Tetragonal Sc5Co4Sn from first principles

The starting structure is a calculated one from the Alexandria database (agm006115137).

Method
The geometry is from PBEsol (420 eV cutoff) under symmetry constraints. Single-point runs followed with the hybrid HSE06. Values from the machine-learned potential MACE-MPA-0 follow a separate relaxation.

Computing times, on virtual CPUs of a shared AMD EPYC server
Method | k-points | One run
PBEsol | 10×10×2 | 71 s on 2 CPUs
r2SCAN | 10×10×2 | 66 s on 2 CPUs
HSE06 | 10×10×2 | 2.1 min on 12 CPUs
HSE12s | 10×10×2 | 3 min on 12 CPUs
MACE-MPA-0 | n/a | under 1 s on 1 CPU
PBEsol+DMFT (w2dynamics) | 12×12×2 | not given
One run is the wall time to compute the 10-atom cell from scratch, at fixed geometry with those k-points, plus any analysis of its bands, orbitals and charges, which differs between methods. DMFT's k-points and times are for primitive cells, which can have fewer atoms, and one run covers its bands and all the iterations of its loop.

HSE06 tends to make a metal's bands too wide and its moments too large, so a GGA is often nearer to measurement. The density of states is a broadened average over interpolated bands, and can be 20% or more from the value at the Fermi level itself. Bulk Sc5Co4Sn was computed with parallel spins. At its relaxed geometry under PBEsol, one antiparallel start ends within 15 meV per magnetic atom, so the true order is left open.

Structure
data_Sc5Co4Sn
_symmetry_space_group_name_H-M 'P4/mmm'
_symmetry_Int_Tables_number 123
_cell_length_a 3.064
_cell_length_b 3.064
_cell_length_c 17.063
_cell_angle_alpha 90
_cell_angle_beta 90
_cell_angle_gamma 90
loop_
_atom_site_label
_atom_site_fract_x
_atom_site_fract_y
_atom_site_fract_z
Sc1 0 0 0
Sc2 0 0 0.182
Sc3 0 0 0.3637
Co1 0.5 0.5 0.0906
Co2 0.5 0.5 0.2742
Sn1 0.5 0.5 0.5

Stability
At 0 K, PBEsol finds no imaginary vibration at the zone centre.

Properties
Formation energy (eV/atom): PBEsol gives −0.414, MACE-MPA-0 gives −0.399
Spin moment per atom (μB): PBEsol gives 0.04, HSE06 gives 0.14
Volume per atom (Å³): PBEsol gives 16.02, MACE-MPA-0 gives 16.76
Bulk modulus (GPa): PBEsol gives 111, MACE-MPA-0 gives 98
Density of states at E_F (states/eV per atom): PBEsol gives 0.52, HSE06 gives 0.31
Shear modulus (GPa): PBEsol gives 52, MACE-MPA-0 gives 45

It has no band gap in PBEsol, and the states at the Fermi level are mainly Co d and Sc d. It has none in HSE06 or HSE12s either. With 13×13×3 k-points in place of 10×10×2, PBEsol gives a spin moment per atom of 0.00 μB. Dynamical mean-field theory (PBEsol+DMFT in w2dynamics; U = 7.3 eV and J = 0.88 eV on Co d) describes the paramagnet at 600 K. Such results depend on U and J. The paramagnet is a Fermi liquid. It has a mass enhancement of 1.3 and no large unscreened d moment.